Relaxed structures: CdBiS2Br

Films of CdBiS2Br with (100) faces were cut to different thicknesses. Each has the bulk's composition, and bare surfaces. The in-plane lattice was held at the bulk's, and all atoms relaxed.

CdBiS2Br (C2/m), relaxed in r2SCAN (VASP):
{"group": "C2/m", "cell": {"a": 13.076, "b": 4.031, "c": 9.655, "beta": 91.53}, "sites": [["Bi", "4i", 0.2174, 0.5, 0.3059], ["Br", "4i", 0.1377, 0.5, 0.9294], ["Cd", "2a", 0, 0, 0], ["Cd", "2c", 0, 0, 0.5], ["S", "4i", 0.0815, 0, 0.2562], ["S", "4i", 0.1439, 0.5, 0.5537]]}

The (100) surface of CdBiS2Br (C2/m), 6.6 Å film, relaxed in r2SCAN (VASP):
10
Lattice="4.0319 0 0 0 9.6539 0 0 0 18.7614" pbc="T T F"
Bi 0 6.55 6.787
Br 0 0.447 7.548
S 0 4.22 7.528
S 2.016 7.069 8.383
Cd 2.016 4.632 9.381
Cd 2.016 9.459 9.381
S 2.016 2.195 10.378
S 0 5.044 11.234
Br 0 8.817 11.213
Bi 0 2.714 11.975

The (100) surface of CdBiS2Br (C2/m), 6.6 Å film, relaxed in PBE (GPAW):
10
Lattice="4.0639 0 0 0 9.672 0 0 0 18.7614" pbc="T T F"
Bi 0 6.607 6.782
Br 0 0.411 7.508
S 0 4.254 7.519
S 2.032 7.086 8.397
Cd 2.032 4.641 9.381
Cd 2.032 9.477 9.381
S 2.032 2.195 10.364
S 0 5.027 11.243
Br 0 8.87 11.254
Bi 0 2.674 11.979

The (100) surface of CdBiS2Br (C2/m), 13.3 Å film, relaxed in r2SCAN (VASP):
20
Lattice="4.0319 0 0 0 9.6539 0 0 0 25.3898" pbc="T T F"
Bi 0 6.688 7.031
S 0 4.207 7.414
Br 0 0.351 7.593
S 2.016 6.967 8.681
Cd 2.016 4.176 9.085
Cd 2.016 9.581 9.495
S 2.016 2.213 10.624
Br 0 8.669 11.237
S 0 5.064 11.285
Bi 0 2.759 12.467
Bi 2.016 6.31 12.922
S 2.016 4.005 14.105
Br 2.016 0.4 14.153
S 0 6.855 14.766
Cd 0 9.142 15.895
Cd 0 4.893 16.305
S 0 2.102 16.709
Br 2.016 8.718 17.796
S 2.016 4.862 17.976
Bi 2.016 2.381 18.359

The (100) surface of CdBiS2Br (C2/m), 13.3 Å film, relaxed in PBE (GPAW):
20
Lattice="4.0639 0 0 0 9.672 0 0 0 25.3898" pbc="T T F"
Bi 0 6.804 6.937
S 0 4.249 7.134
Br 0 0.32 7.508
S 2.032 6.939 8.61
Cd 2.032 4.052 8.712
Cd 2.032 9.627 9.489
S 2.032 2.319 10.473
Br 0 8.734 11.196
S 0 5.174 11.322
Bi 0 2.824 12.405
Bi 2.032 6.262 12.985
S 2.032 3.912 14.068
Br 2.032 0.352 14.194
S 0 6.767 14.917
Cd 0 9.131 15.901
Cd 0 5.034 16.678
S 0 2.147 16.779
Br 2.032 8.766 17.882
S 2.032 4.837 18.256
Bi 2.032 2.282 18.453

The (100) surface of CdBiS2Br (C2/m), 19.9 Å film, relaxed in r2SCAN (VASP):
30
Lattice="4.0319 0 0 0 9.6539 0 0 0 32.0182" pbc="T T F"
Bi 0 6.653 7.028
S 0 4.212 7.534
Br 0 0.371 7.601
S 2.016 7.005 8.666
Cd 2.016 4.307 9.254
Cd 2.016 9.564 9.479
S 2.016 2.189 10.624
S 0 5.045 11.347
Br 0 8.663 11.256
Bi 0 2.691 12.409
Bi 2.016 6.357 13.105
S 2.016 3.953 14.133
Br 2.016 0.328 14.21
S 0 6.798 14.916
Cd 0 4.437 16.009
Cd 0 9.264 16.009
S 0 2.076 17.102
Br 2.016 8.546 17.808
S 2.016 4.921 17.885
Bi 2.016 2.517 18.914
Bi 0 6.183 19.61
S 0 3.829 20.671
Br 0 0.211 20.762
S 2.016 6.685 21.394
Cd 2.016 8.963 22.539
Cd 2.016 4.567 22.764
S 2.016 1.869 23.352
Br 0 8.503 24.417
S 0 4.662 24.484
Bi 0 2.221 24.99

The (100) surface of CdBiS2Br (C2/m), 19.9 Å film, relaxed in PBE (GPAW):
30
Lattice="4.0639 0 0 0 9.672 0 0 0 32.0182" pbc="T T F"
Bi 0 6.737 6.913
S 0 4.251 7.378
Br 0 0.35 7.468
S 2.032 7.024 8.568
Cd 2.032 4.28 9.053
Cd 2.032 9.605 9.403
S 2.032 2.237 10.516
Br 0 8.704 11.163
S 0 5.096 11.295
Bi 0 2.731 12.338
Bi 2.032 6.344 13.058
S 2.032 3.927 14.083
Br 2.032 0.297 14.195
S 0 6.774 14.9
Cd 0 4.445 16.009
Cd 0 9.281 16.009
S 0 2.116 17.118
Br 2.032 8.594 17.823
S 2.032 4.963 17.935
Bi 2.032 2.546 18.96
Bi 0 6.159 19.68
S 0 3.795 20.724
Br 0 0.186 20.855
S 2.032 6.654 21.502
Cd 2.032 8.957 22.615
Cd 2.032 4.611 22.965
S 2.032 1.866 23.451
Br 0 8.54 24.55
S 0 4.639 24.64
Bi 0 2.154 25.105
